Orthorhombic TaRuAgCo from first principles

This crystal was derived from NbRuIrCo (Pmmm; itself made from NbRu3 by substitution) by replacing Nb by Ta, then replacing Ir by Ag.

We optimised the atoms and lattice with plane-wave PBEsol in Quantum ESPRESSO, keeping the symmetry. We then ran r2SCAN (VASP) on the result. For comparison we relaxed it with the machine-learned potential PET-OMat-S and LDA (VASP).

Computing times, on virtual CPUs of a shared Intel Xeon server
Method | k-points | One run
PBEsol (Quantum ESPRESSO) | 11×11×11 | 3.6 min on 8 CPUs
LDA (VASP) | 11×11×11 | not given
r2SCAN (VASP) | 11×11×11 | not given
PET-OMat-S | n/a | under 1 s on 1 CPU
One run is the wall time to compute the 4-atom cell from scratch, at fixed geometry with those k-points, plus any analysis of its bands, orbitals and charges, which differs between methods.

The Fermi velocity is from interpolated bands, which at times puts it 10 to 20% too low. The density of states is a broadened average over interpolated bands, and can be 20% or more from the value at the Fermi level itself. The spins were started parallel, and another order may lie lower.

The crystal is orthorhombic (Pmmm). Its primitive cell in extended XYZ format, in Å:
4
Lattice="0 -4.0612 0 0 0 3.5567 -3.8988 0 0" pbc="T T T"
Co 0 -2.031 1.778
Ta 0 0 0
Ru -1.949 0 1.778
Ag -1.949 -2.031 0

At 0 K, PET-OMat-S finds no imaginary vibration in a supercell of 32 atoms. In PBEsol it is unstable against its elements.

Property | PBEsol | PET-OMat-S | r2SCAN | LDA
Formation energy (eV/atom) | 0.062 | 0.066 | n/a | 0.026
Spin moment per atom (μB) | 0.19 | n/a | 0.23 | 0.16
Volume per atom (Å³) | 14.08 | 14.64 | n/a | 13.78
Bulk modulus (GPa) | n/a | 201 | n/a | n/a
Density of states at E_F (states/eV per atom) | 0.65 | n/a | 0.35 | 0.76
Mean Fermi velocity (10⁵ m/s) | 2.7 | n/a | 4.2 | 2.6

It has no band gap in PBEsol, and the states at the Fermi level are mainly Co d and Ru d.